Relaxed structures from a DFT study of interstitial Cu in ZrO2 (Pca21)

They can include metastable forms and reference structures, such as a clean host or a free molecule. Learned potentials proposed many of the starting structures, and made any amorphous part.

A periodic cell (CuO64Zr32, charge +1), relaxed in HSE06:
97
Lattice="10.5722 0 0 5.2861 -10.1442 0 5.2861 0 -10.1948" pbc="T T T"
Zr 13.393 -6.28 -10.193
O 19.937 -9.985 -8.957
O 14.644 -9.97 -8.93
O 17.308 -5.266 -8.925
O 12.031 -5.206 -8.931
O 9.367 -4.866 -8.946
O 14.667 -4.894 -8.93
O 11.962 -0.221 -8.943
O 6.719 -0.146 -8.919
O 11.413 -7.807 -8.504
O 16.55 -7.948 -8.415
O 13.964 -7.27 -8.389
O 6.016 -2.888 -8.404
O 11.287 -2.891 -8.373
O 8.636 -2.192 -8.379
O 13.943 -2.196 -8.394
O 8.669 -7.279 -8.337
Zr 18.152 -8.985 -7.665
Zr 15.7 -6.242 -7.652
Zr 10.456 -6.077 -7.67
Zr 7.764 -3.89 -7.655
Zr 10.394 -1.212 -7.657
Zr 13.104 -8.958 -7.643
Zr 13.084 -3.864 -7.648
Zr 5.142 -1.244 -7.64
Cu 10.072 -8.608 -7.455
O 9.13 -9.979 -6.397
O 14.434 -9.974 -6.375
O 6.52 -5.253 -6.381
O 11.812 -5.221 -6.373
O 9.173 -4.883 -6.392
O 14.447 -4.901 -6.38
O 11.762 -0.179 -6.382
O 6.517 -0.206 -6.346
O 7.205 -7.95 -5.851
O 4.586 -2.223 -5.851
O 12.535 -7.955 -5.831
O 9.921 -7.256 -5.809
O 15.161 -7.276 -5.844
O 7.225 -2.886 -5.846
O 12.519 -2.862 -5.834
O 9.87 -2.204 -5.83
Zr 16.017 -8.962 -5.083
Zr 8.127 -6.28 -5.119
Zr 13.412 -6.266 -5.096
Zr 5.477 -3.905 -5.098
Zr 10.763 -3.87 -5.078
Zr 8.111 -1.202 -5.105
Zr 13.404 -1.203 -5.093
Zr 10.82 -8.968 -4.983
O 9.404 -10.002 -3.822
O 14.676 -9.992 -3.825
O 6.751 -5.269 -3.834
O 12.031 -5.259 -3.828
O 9.382 -4.905 -3.835
O 14.678 -4.914 -3.828
O 6.766 -0.175 -3.802
O 12.037 -0.186 -3.84
O 6.022 -7.964 -3.284
O 8.684 -7.303 -3.329
O 13.963 -7.289 -3.297
O 6.026 -2.888 -3.293
O 11.314 -2.891 -3.281
O 3.384 -2.224 -3.296
O 8.669 -2.222 -3.296
O 11.335 -7.949 -3.24
Zr 7.794 -8.969 -2.575
Zr 5.149 -6.27 -2.556
Zr 10.418 -6.25 -2.554
Zr 7.789 -3.905 -2.563
Zr 10.424 -1.214 -2.563
Zr 13.1 -8.961 -2.524
Zr 13.079 -3.907 -2.548
Zr 5.146 -1.217 -2.54
O 9.154 -9.982 -1.284
O 14.464 -9.987 -1.288
O 6.516 -5.261 -1.281
O 11.804 -5.271 -1.28
O 3.876 -4.917 -1.28
O 9.152 -4.917 -1.283
O 1.237 -0.203 -1.294
O 6.517 -0.186 -1.282
O 7.234 -7.955 -0.787
O 4.574 -7.297 -0.755
O 9.859 -7.285 -0.761
O 7.224 -2.875 -0.752
O 12.524 -7.975 -0.704
O 1.947 -2.888 -0.737
O 4.579 -2.201 -0.736
O 9.869 -2.219 -0.748
Zr 5.496 -8.979 -0.081
Zr 10.721 -8.98 -0.039
Zr 13.399 -6.281 0
Zr 5.484 -3.876 -0.03
Zr 10.756 -3.907 -0.024
Zr 2.811 -1.193 -0.005
Zr 8.114 -1.196 -0.017

A periodic cell (CuO64Zr32, net moment 1 μB), relaxed in HSE06:
97
Lattice="10.5722 0 0 5.2861 -10.1442 0 5.2861 0 -10.1948" pbc="T T T"
Zr 13.363 -6.306 -10.159
O 19.929 -9.942 -8.954
O 14.644 -9.981 -8.94
O 17.309 -5.261 -8.922
O 12.048 -5.152 -8.925
O 9.369 -4.859 -8.946
O 14.671 -4.897 -8.917
O 11.974 -0.206 -8.935
O 6.706 -0.143 -8.935
O 11.426 -7.687 -8.673
O 16.563 -7.947 -8.409
O 8.677 -7.273 -8.353
O 13.96 -7.28 -8.375
O 6.022 -2.876 -8.393
O 11.295 -2.862 -8.376
O 8.635 -2.194 -8.378
O 13.954 -2.182 -8.4
Zr 18.195 -8.98 -7.658
Zr 10.452 -6.068 -7.673
Zr 10.39 -1.19 -7.658
Zr 13.015 -8.961 -7.591
Zr 15.694 -6.252 -7.646
Zr 7.755 -3.879 -7.645
Zr 13.096 -3.845 -7.641
Zr 5.154 -1.194 -7.627
Cu 10.204 -8.622 -7.499
O 9.104 -10.017 -6.384
O 14.449 -9.966 -6.372
O 6.519 -5.271 -6.381
O 11.817 -5.23 -6.37
O 9.177 -4.87 -6.39
O 14.447 -4.9 -6.374
O 11.765 -0.181 -6.385
O 6.602 -0.369 -6.275
O 7.208 -7.957 -5.853
O 9.9 -7.247 -5.857
O 12.555 -7.964 -5.801
O 15.167 -7.269 -5.835
O 7.253 -2.942 -5.807
O 12.515 -2.874 -5.831
O 4.582 -2.24 -5.846
O 9.88 -2.208 -5.831
Zr 16.011 -8.969 -5.096
Zr 8.134 -6.281 -5.129
Zr 13.413 -6.257 -5.089
Zr 5.486 -3.907 -5.097
Zr 10.758 -3.88 -5.08
Zr 8.132 -1.217 -5.088
Zr 13.397 -1.216 -5.086
Zr 10.825 -9.005 -5.047
O 9.395 -10.012 -3.828
O 14.675 -9.997 -3.822
O 6.753 -5.28 -3.823
O 12.032 -5.254 -3.821
O 9.386 -4.913 -3.827
O 14.678 -4.914 -3.824
O 6.768 -0.184 -3.777
O 12.027 -0.195 -3.846
O 6.016 -7.968 -3.299
O 11.33 -7.936 -3.257
O 8.686 -7.308 -3.348
O 13.961 -7.289 -3.304
O 6.021 -2.893 -3.282
O 11.313 -2.887 -3.286
O 3.382 -2.227 -3.285
O 8.675 -2.24 -3.271
Zr 7.798 -8.976 -2.603
Zr 5.147 -6.272 -2.56
Zr 10.419 -1.215 -2.559
Zr 13.075 -8.95 -2.531
Zr 10.412 -6.269 -2.545
Zr 7.784 -3.92 -2.55
Zr 13.074 -3.904 -2.539
Zr 5.149 -1.206 -2.545
O 9.145 -9.979 -1.29
O 14.449 -9.99 -1.291
O 6.49 -5.257 -1.264
O 11.787 -5.263 -1.272
O 3.862 -4.914 -1.276
O 9.128 -4.928 -1.265
O 1.237 -0.203 -1.303
O 6.506 -0.181 -1.266
O 7.234 -7.948 -0.848
O 4.547 -7.305 -0.794
O 7.222 -2.862 -0.752
O 12.506 -7.958 -0.715
O 9.848 -7.29 -0.748
O 1.942 -2.883 -0.735
O 4.576 -2.194 -0.737
O 9.869 -2.216 -0.742
Zr 5.497 -8.96 -0.108
Zr 10.712 -8.982 -0.025
Zr 13.392 -6.277 -0.001
Zr 5.48 -3.858 -0.021
Zr 10.747 -3.901 -0.003
Zr 2.808 -1.183 0
Zr 8.112 -1.187 -0.011

A periodic cell (CuO64Zr32, charge -1), relaxed in HSE06:
97
Lattice="10.5722 0 0 5.2861 -10.1442 0 5.2861 0 -10.1948" pbc="T T T"
Zr 18.693 -6.285 -10.175
Zr 10.756 -3.863 -10.158
Zr 16.009 -3.917 -10.174
Zr 13.282 -6.395 -10.057
O 14.656 -9.998 -8.956
O 19.953 -9.954 -8.969
O 6.711 -0.141 -8.966
O 11.591 -7.549 -8.935
O 17.331 -5.275 -8.896
O 12.076 -5.104 -8.872
O 9.394 -4.918 -8.909
O 14.688 -4.921 -8.88
O 12 -0.204 -8.927
O 16.597 -7.952 -8.381
O 6.017 -2.882 -8.369
O 8.642 -2.214 -8.385
O 13.965 -2.189 -8.411
O 8.738 -7.323 -8.311
O 13.991 -7.295 -8.288
O 11.294 -2.842 -8.346
Cu 10.272 -8.615 -7.768
Zr 18.231 -9.005 -7.614
Zr 12.939 -8.948 -7.572
Zr 15.715 -6.261 -7.621
Zr 10.482 -6.152 -7.573
Zr 7.768 -3.886 -7.633
Zr 13.118 -3.837 -7.618
Zr 5.155 -1.177 -7.618
Zr 10.381 -1.177 -7.649
O 9.053 -10.094 -6.36
O 14.42 -9.961 -6.381
O 6.536 -5.275 -6.352
O 9.196 -4.84 -6.368
O 11.737 -0.175 -6.386
O 11.843 -5.244 -6.328
O 14.461 -4.897 -6.345
O 6.607 -0.394 -6.287
O 7.238 -7.971 -5.819
O 15.187 -7.248 -5.794
O 7.26 -2.95 -5.793
O 12.502 -2.888 -5.817
O 4.582 -2.264 -5.839
O 9.88 -2.195 -5.802
O 12.574 -7.966 -5.746
O 9.9 -7.118 -5.674
Zr 10.774 -8.961 -5.175
Zr 15.994 -8.969 -5.1
Zr 8.126 -6.257 -5.083
Zr 13.419 -6.245 -5.059
Zr 5.49 -3.902 -5.075
Zr 10.745 -3.893 -5.061
Zr 8.116 -1.212 -5.081
Zr 13.378 -1.243 -5.064
O 9.383 -9.996 -3.856
O 11.994 -0.21 -3.865
O 14.649 -9.991 -3.832
O 6.74 -5.274 -3.775
O 12.025 -5.249 -3.791
O 9.369 -4.886 -3.781
O 14.673 -4.904 -3.794
O 6.735 -0.171 -3.8
O 5.991 -7.982 -3.305
O 8.654 -7.284 -3.296
O 13.947 -7.277 -3.285
O 6.018 -2.88 -3.273
O 11.312 -2.884 -3.276
O 3.375 -2.22 -3.258
O 11.299 -7.934 -3.235
O 8.653 -2.234 -3.247
Zr 7.81 -9 -2.653
Zr 13.038 -8.944 -2.552
Zr 5.152 -1.183 -2.562
Zr 10.396 -1.22 -2.571
Zr 5.146 -6.278 -2.542
Zr 10.38 -6.283 -2.507
Zr 7.779 -3.926 -2.491
Zr 13.06 -3.906 -2.509
O 9.158 -9.983 -1.308
O 14.452 -9.991 -1.31
O 1.259 -0.237 -1.336
O 6.513 -0.183 -1.269
O 6.449 -5.259 -1.214
O 11.768 -5.268 -1.245
O 3.835 -4.926 -1.247
O 9.093 -4.941 -1.218
O 7.252 -7.971 -0.954
O 4.528 -7.326 -0.814
O 12.504 -7.955 -0.707
O 9.833 -7.299 -0.681
O 1.938 -2.899 -0.709
O 7.217 -2.858 -0.723
O 4.582 -2.204 -0.733
O 9.869 -2.228 -0.745
Zr 5.548 -8.962 -0.186
Zr 10.726 -8.981 -0.006
Zr 2.827 -1.193 -0.014
Zr 8.119 -1.183 -0.018

A periodic cell (CuO64Zr32, charge -2, net moment 1 μB), relaxed in HSE06:
97
Lattice="10.5722 0 0 5.2861 -10.1442 0 5.2861 0 -10.1948" pbc="T T T"
Zr 16.093 -8.98 -10.178
Zr 18.657 -6.265 -10.179
Zr 10.691 -3.852 -10.178
Zr 8.072 -1.153 -10.15
Zr 10.834 -8.983 -10.121
Zr 13.349 -6.178 -10.131
O 14.741 -10.099 -8.897
O 19.923 -9.969 -8.926
O 11.931 -5.262 -8.87
O 17.264 -5.282 -8.907
O 9.33 -4.897 -8.903
O 14.619 -4.839 -8.896
O 12.044 -0.176 -8.938
O 6.588 -0.419 -8.814
O 16.543 -7.973 -8.368
O 11.295 -2.89 -8.379
O 8.642 -2.265 -8.365
O 13.908 -2.206 -8.354
O 11.217 -7.985 -8.291
O 8.607 -7.254 -8.346
O 5.961 -2.962 -8.334
O 13.891 -7.113 -8.158
Zr 13.02 -8.965 -7.708
Zr 18.36 -8.974 -7.659
Zr 10.384 -6.25 -7.625
Zr 15.67 -6.257 -7.627
Zr 7.733 -3.906 -7.629
Zr 13.048 -3.921 -7.631
Zr 5.095 -1.223 -7.628
Zr 10.424 -1.25 -7.615
O 9.14 -9.992 -6.379
O 14.414 -9.999 -6.396
O 9.131 -4.906 -6.354
O 11.802 -0.213 -6.414
O 6.49 -5.274 -6.323
O 11.777 -5.259 -6.34
O 14.433 -4.876 -6.317
O 6.487 -0.177 -6.336
O 7.232 -7.98 -5.864
O 12.503 -7.944 -5.767
O 9.858 -7.281 -5.841
O 15.156 -7.277 -5.82
O 7.212 -2.886 -5.815
O 12.488 -2.885 -5.839
O 4.578 -2.234 -5.789
O 9.856 -2.221 -5.801
Zr 15.993 -9.001 -5.199
Zr 10.758 -8.946 -5.094
Zr 8.091 -6.281 -5.1
Zr 13.426 -6.285 -5.056
Zr 10.744 -3.912 -5.064
Zr 8.075 -1.189 -5.106
Zr 13.402 -1.227 -5.12
Zr 5.451 -3.929 -5.035
O 9.355 -10.004 -3.854
O 14.645 -9.985 -3.853
O 11.975 -0.231 -3.889
O 6.786 -5.265 -3.77
O 12.048 -5.254 -3.803
O 14.718 -4.951 -3.761
O 9.388 -4.924 -3.811
O 6.719 -0.188 -3.813
O 5.979 -7.973 -3.505
O 8.704 -7.336 -3.382
O 11.307 -7.959 -3.263
O 6.008 -2.858 -3.272
O 11.289 -2.897 -3.27
O 3.357 -2.229 -3.297
O 8.638 -2.207 -3.28
O 13.968 -7.3 -3.22
Zr 7.689 -8.96 -2.72
Zr 5.112 -1.185 -2.553
Zr 10.399 -1.199 -2.563
Zr 13.068 -8.982 -2.549
Zr 10.404 -6.283 -2.523
Zr 7.769 -3.874 -2.511
Zr 13.079 -3.912 -2.515
Zr 5.239 -6.402 -2.41
O 14.427 -9.998 -1.305
O 9.163 -9.894 -1.315
O 6.933 -7.587 -1.29
O 11.795 -5.268 -1.264
O 9.167 -4.873 -1.28
O 1.213 -0.177 -1.338
O 6.509 -0.2 -1.278
O 6.442 -5.109 -1.248
O 3.842 -4.92 -1.235
O 4.545 -2.184 -0.764
O 12.506 -7.964 -0.728
O 9.886 -7.242 -0.727
O 1.909 -2.88 -0.73
O 7.211 -2.841 -0.709
O 9.867 -2.203 -0.728
O 4.534 -7.292 -0.638
Cu 8.144 -8.66 -0.061
Zr 10.748 -3.892 0
Zr 8.114 -1.178 -0.004

A periodic cell (CuO64Zr32, charge -3), relaxed in HSE06:
97
Lattice="10.5722 0 0 5.2861 -10.1442 0 5.2861 0 -10.1948" pbc="T T T"
Zr 16.024 -8.907 -10.159
Zr 18.67 -6.255 -10.191
Zr 10.71 -3.855 -10.189
Zr 10.846 -9.004 -10.132
Zr 13.434 -6.251 -10.117
Zr 8.059 -1.148 -10.142
O 14.72 -10.126 -8.882
O 19.906 -9.962 -8.924
O 11.959 -5.263 -8.902
O 17.278 -5.277 -8.911
O 9.349 -4.894 -8.908
O 14.643 -4.834 -8.901
O 12.025 -0.164 -8.929
O 6.571 -0.439 -8.805
O 11.302 -2.895 -8.38
O 13.906 -2.202 -8.356
O 11.237 -7.984 -8.293
O 16.515 -7.952 -8.332
O 8.612 -7.248 -8.347
O 5.962 -2.964 -8.329
O 8.649 -2.274 -8.349
O 13.863 -7.015 -8.041
Zr 18.353 -8.967 -7.666
Zr 13.061 -8.932 -7.72
Zr 10.406 -6.249 -7.642
Zr 15.685 -6.22 -7.597
Zr 7.741 -3.902 -7.631
Zr 13.06 -3.93 -7.647
Zr 5.092 -1.215 -7.63
Zr 10.433 -1.245 -7.621
O 9.145 -9.972 -6.379
O 14.434 -9.974 -6.391
O 11.791 -5.247 -6.355
O 9.147 -4.898 -6.362
O 11.81 -0.202 -6.413
O 6.507 -5.255 -6.313
O 14.455 -4.833 -6.301
O 6.503 -0.163 -6.336
O 7.246 -7.965 -5.864
O 12.499 -2.869 -5.852
O 9.879 -7.265 -5.845
O 15.187 -7.247 -5.784
O 7.224 -2.87 -5.811
O 4.593 -2.211 -5.783
O 9.864 -2.202 -5.797
O 12.522 -7.936 -5.749
Zr 16.012 -8.988 -5.189
Zr 10.774 -8.937 -5.095
Zr 8.112 -6.271 -5.096
Zr 13.445 -6.272 -5.063
Zr 10.757 -3.894 -5.077
Zr 8.079 -1.165 -5.108
Zr 13.411 -1.213 -5.119
Zr 5.465 -3.902 -5.022
O 14.652 -9.968 -3.853
O 11.988 -0.214 -3.896
O 9.371 -9.99 -3.846
O 6.801 -5.251 -3.772
O 12.069 -5.227 -3.824
O 9.394 -4.893 -3.824
O 14.737 -4.94 -3.757
O 6.729 -0.171 -3.811
O 5.993 -7.962 -3.49
O 8.716 -7.324 -3.383
O 11.318 -7.939 -3.271
O 11.293 -2.883 -3.282
O 6.007 -2.84 -3.262
O 3.362 -2.216 -3.308
O 8.629 -2.193 -3.284
O 13.975 -7.28 -3.212
Zr 7.706 -8.956 -2.702
Zr 10.392 -1.191 -2.572
Zr 13.061 -8.959 -2.535
Zr 10.434 -6.245 -2.538
Zr 7.78 -3.867 -2.506
Zr 13.097 -3.895 -2.517
Zr 5.12 -1.163 -2.526
Zr 5.256 -6.39 -2.405
O 1.197 -0.216 -1.366
O 14.422 -9.991 -1.306
O 9.151 -9.856 -1.302
O 6.974 -7.593 -1.27
O 11.84 -5.229 -1.288
O 6.465 -5.107 -1.258
O 9.186 -4.821 -1.282
O 6.497 -0.172 -1.274
O 3.868 -4.901 -1.238
O 10.013 -7.084 -0.753
O 4.546 -2.176 -0.761
O 12.525 -7.942 -0.725
O 1.907 -2.873 -0.741
O 7.206 -2.822 -0.713
O 9.862 -2.185 -0.722
O 4.559 -7.274 -0.639
Cu 8.127 -8.701 -0.016
Zr 10.758 -3.878 -0.015
Zr 8.095 -1.151 -0.003

A periodic cell (CuO64Zr32, charge +3), relaxed in DD-RSH-CAM:
97
Lattice="10.5722 0 0 5.2861 -10.1442 0 5.2861 0 -10.1948" pbc="T T T"
Zr 16.382 -8.861 -10.194
Zr 18.73 -6.186 -10.176
Zr 10.745 -3.835 -10.189
Zr 13.405 -1.23 -10.178
Zr 10.647 -8.958 -10.134
Zr 8.014 -1.332 -10.139
Cu 13.791 -8.726 -9.983
O 14.745 -9.848 -8.961
O 19.99 -10.01 -8.87
O 12.046 -5.165 -8.919
O 17.352 -5.186 -8.921
O 14.687 -4.982 -8.92
O 9.412 -4.885 -8.914
O 6.802 -0.103 -8.903
O 12.122 -0.098 -8.911
O 13.795 -7.477 -8.662
O 6.074 -2.801 -8.468
O 11.25 -7.931 -8.353
O 16.675 -7.859 -8.415
O 8.679 -7.289 -8.436
O 11.323 -2.785 -8.437
O 13.979 -2.26 -8.421
O 8.682 -2.192 -8.418
Zr 18.391 -8.926 -7.561
Zr 10.395 -6.269 -7.614
Zr 15.765 -6.243 -7.628
Zr 7.793 -3.873 -7.623
Zr 13.044 -3.852 -7.597
Zr 5.122 -1.225 -7.615
Zr 10.423 -1.183 -7.617
Zr 12.933 -8.958 -7.41
O 14.352 -10.038 -6.358
O 6.46 -5.233 -6.389
O 11.751 -5.229 -6.362
O 9.094 -4.931 -6.358
O 14.407 -4.928 -6.381
O 11.714 -0.131 -6.379
O 9.078 -10.01 -6.291
O 6.403 -0.144 -6.329
O 15.019 -7.371 -6.033
O 9.787 -7.328 -5.871
O 7.17 -2.852 -5.887
O 12.461 -2.85 -5.865
O 4.528 -2.253 -5.878
O 9.834 -2.25 -5.906
O 7.147 -7.907 -5.835
O 12.398 -7.906 -5.778
Zr 15.975 -8.95 -5.116
Zr 8.095 -6.268 -5.064
Zr 13.37 -6.233 -5.084
Zr 5.431 -3.893 -5.108
Zr 10.706 -3.892 -5.078
Zr 8.083 -1.239 -5.068
Zr 13.361 -1.235 -5.057
Zr 10.661 -8.953 -5.005
O 11.997 -0.174 -3.85
O 14.666 -9.988 -3.813
O 6.725 -5.223 -3.832
O 12.017 -5.249 -3.823
O 9.378 -4.933 -3.812
O 14.654 -4.916 -3.837
O 6.74 -0.177 -3.828
O 9.359 -10.001 -3.708
O 13.997 -7.304 -3.373
O 6.025 -7.911 -3.334
O 11.316 -7.948 -3.262
O 8.681 -7.318 -3.314
O 6.034 -2.839 -3.347
O 11.319 -2.848 -3.33
O 3.399 -2.239 -3.308
O 8.68 -2.233 -3.333
Zr 7.705 -8.967 -2.652
Zr 13.109 -8.98 -2.607
Zr 5.129 -6.248 -2.553
Zr 7.78 -3.877 -2.587
Zr 13.042 -3.903 -2.577
Zr 10.439 -6.282 -2.53
Zr 5.172 -1.252 -2.543
Zr 10.42 -1.192 -2.527
O 6.515 -5.215 -1.281
O 11.794 -5.239 -1.271
O 3.876 -4.869 -1.283
O 9.166 -4.84 -1.29
O 6.5 -0.155 -1.291
O 1.126 -0.093 -1.273
O 14.383 -9.985 -1.247
O 8.927 -9.854 -1.125
O 12.627 -7.878 -0.811
O 4.637 -7.259 -0.768
O 12.463 -2.871 -0.812
O 7.185 -2.839 -0.804
O 4.538 -2.153 -0.759
O 9.857 -2.214 -0.758
O 7.269 -7.862 -0.743
O 9.911 -7.272 -0.72
Zr 8.076 -6.022 -0.037
Zr 10.755 -3.888 -0.002

A periodic cell (CuO64Zr32, charge +2, net moment 1 μB), relaxed in DD-RSH-CAM:
97
Lattice="10.5722 0 0 5.2861 -10.1442 0 5.2861 0 -10.1948" pbc="T T T"
Zr 10.685 -8.938 -10.158
Zr 16.363 -8.903 -10.167
Zr 18.713 -6.202 -10.18
Zr 10.746 -3.849 -10.187
Zr 8.062 -1.331 -10.152
Zr 13.428 -1.226 -10.178
Cu 13.776 -8.754 -9.986
O 14.841 -9.967 -8.978
O 20.053 -10.017 -8.882
O 12.044 -5.172 -8.908
O 17.336 -5.192 -8.919
O 9.406 -4.894 -8.912
O 14.681 -4.944 -8.924
O 12.19 -0.087 -8.906
O 6.889 -0.043 -8.927
O 13.879 -7.395 -8.543
O 6.08 -2.782 -8.486
O 11.28 -7.898 -8.367
O 16.672 -7.87 -8.405
O 8.682 -7.289 -8.436
O 11.334 -2.784 -8.448
O 8.685 -2.228 -8.417
O 13.987 -2.25 -8.416
Zr 18.408 -8.914 -7.561
Zr 10.396 -6.262 -7.615
Zr 15.708 -6.263 -7.643
Zr 7.773 -3.885 -7.624
Zr 13.044 -3.842 -7.604
Zr 5.141 -1.217 -7.611
Zr 10.425 -1.178 -7.632
Zr 12.971 -8.89 -7.412
O 14.357 -10.017 -6.359
O 6.435 -5.232 -6.38
O 11.738 -5.22 -6.354
O 9.081 -4.923 -6.351
O 14.388 -4.918 -6.373
O 11.722 -0.13 -6.382
O 9.088 -10.008 -6.315
O 6.416 -0.124 -6.342
O 15.031 -7.355 -5.98
O 9.783 -7.323 -5.879
O 7.154 -2.836 -5.894
O 12.45 -2.841 -5.872
O 4.525 -2.246 -5.885
O 9.816 -2.239 -5.89
O 7.153 -7.911 -5.833
O 12.399 -7.886 -5.769
Zr 15.983 -8.949 -5.112
Zr 8.078 -6.266 -5.064
Zr 13.371 -6.218 -5.066
Zr 5.426 -3.882 -5.093
Zr 10.698 -3.879 -5.075
Zr 8.073 -1.225 -5.074
Zr 13.355 -1.223 -5.078
Zr 10.663 -8.951 -5.024
O 9.346 -9.994 -3.771
O 14.656 -9.982 -3.813
O 6.728 -5.216 -3.821
O 12.012 -5.241 -3.815
O 9.374 -4.931 -3.81
O 14.659 -4.918 -3.828
O 6.727 -0.166 -3.827
O 11.991 -0.178 -3.849
O 6.012 -7.915 -3.343
O 11.301 -7.949 -3.263
O 8.672 -7.318 -3.318
O 13.975 -7.297 -3.347
O 6.017 -2.828 -3.329
O 11.307 -2.848 -3.326
O 3.382 -2.236 -3.327
O 8.669 -2.231 -3.34
Zr 7.714 -8.979 -2.636
Zr 13.097 -8.978 -2.595
Zr 7.765 -3.861 -2.565
Zr 13.047 -3.898 -2.572
Zr 5.13 -6.263 -2.54
Zr 10.418 -6.292 -2.52
Zr 5.121 -1.207 -2.525
Zr 10.419 -1.184 -2.531
O 14.391 -9.98 -1.253
O 6.497 -5.207 -1.269
O 11.775 -5.247 -1.267
O 3.854 -4.886 -1.28
O 9.144 -4.875 -1.282
O 6.511 -0.173 -1.278
O 1.129 -0.106 -1.276
O 8.976 -9.98 -1.237
O 12.604 -7.888 -0.803
O 7.205 -7.841 -0.79
O 4.603 -7.259 -0.765
O 12.469 -2.876 -0.813
O 7.206 -2.849 -0.781
O 4.548 -2.209 -0.774
O 9.858 -2.226 -0.778
O 9.888 -7.316 -0.72
Zr 8.062 -6.068 -0.017
Zr 10.748 -3.89 -0.003

A periodic cell (CuO64Zr32, charge +1), relaxed in DD-RSH-CAM:
97
Lattice="10.5722 0 0 5.2861 -10.1442 0 5.2861 0 -10.1948" pbc="T T T"
Zr 13.394 -6.282 -10.186
Zr 18.684 -6.293 -10.174
Zr 8.095 -1.194 -10.184
O 19.993 -10.024 -8.951
O 14.674 -9.984 -8.915
O 12.054 -5.202 -8.915
O 17.331 -5.249 -8.916
O 9.397 -4.89 -8.932
O 14.69 -4.912 -8.924
O 11.993 -0.202 -8.934
O 6.767 -0.129 -8.915
O 11.415 -7.796 -8.523
O 16.555 -7.923 -8.435
O 8.674 -7.305 -8.369
O 13.974 -7.292 -8.421
O 6.037 -2.87 -8.431
O 11.309 -2.864 -8.405
O 8.657 -2.222 -8.409
O 13.966 -2.23 -8.426
Zr 10.467 -6.094 -7.654
Zr 13.106 -8.953 -7.629
Zr 18.141 -8.968 -7.639
Zr 15.697 -6.242 -7.636
Zr 7.771 -3.888 -7.641
Zr 13.085 -3.862 -7.631
Zr 5.147 -1.262 -7.622
Zr 10.397 -1.219 -7.645
Cu 10.083 -8.652 -7.452
O 9.063 -10.025 -6.396
O 14.388 -10.001 -6.361
O 6.491 -5.23 -6.372
O 11.786 -5.194 -6.363
O 9.144 -4.911 -6.381
O 14.42 -4.919 -6.369
O 11.704 -0.141 -6.374
O 6.465 -0.166 -6.337
O 7.182 -7.918 -5.867
O 12.522 -7.921 -5.856
O 15.14 -7.299 -5.874
O 7.203 -2.85 -5.881
O 12.494 -2.832 -5.869
O 4.564 -2.257 -5.875
O 9.846 -2.232 -5.859
O 9.906 -7.287 -5.837
Zr 16.004 -8.947 -5.061
Zr 8.12 -6.283 -5.104
Zr 13.41 -6.272 -5.082
Zr 5.474 -3.9 -5.081
Zr 10.757 -3.862 -5.066
Zr 8.104 -1.208 -5.085
Zr 13.395 -1.206 -5.079
Zr 10.819 -8.948 -4.955
O 9.433 -10.017 -3.81
O 14.703 -10.01 -3.811
O 6.779 -5.245 -3.822
O 12.061 -5.235 -3.816
O 9.408 -4.922 -3.826
O 14.71 -4.935 -3.815
O 12.064 -0.16 -3.832
O 6.799 -0.148 -3.793
O 8.71 -7.327 -3.357
O 6.043 -7.937 -3.305
O 11.363 -7.918 -3.259
O 13.987 -7.316 -3.326
O 6.048 -2.86 -3.32
O 11.337 -2.86 -3.314
O 3.404 -2.244 -3.32
O 8.689 -2.248 -3.322
Zr 7.803 -8.96 -2.561
Zr 10.43 -1.221 -2.55
Zr 13.111 -8.953 -2.505
Zr 5.155 -6.276 -2.532
Zr 10.425 -6.25 -2.537
Zr 7.794 -3.896 -2.547
Zr 13.087 -3.897 -2.531
Zr 5.152 -1.223 -2.525
O 9.135 -9.995 -1.271
O 14.441 -10.008 -1.273
O 6.49 -5.238 -1.265
O 11.776 -5.247 -1.27
O 3.846 -4.938 -1.268
O 9.132 -4.933 -1.277
O 1.219 -0.185 -1.289
O 6.496 -0.169 -1.273
O 7.222 -7.929 -0.807
O 4.561 -7.326 -0.778
O 9.846 -7.306 -0.785
O 1.93 -2.861 -0.765
O 7.206 -2.851 -0.776
O 4.563 -2.226 -0.764
O 9.85 -2.246 -0.782
O 12.503 -7.947 -0.733
Zr 5.498 -8.98 -0.063
Zr 10.716 -8.977 -0.028
Zr 5.477 -3.869 -0.011
Zr 10.753 -3.899 -0.009
Zr 8.114 -1.205 0.001
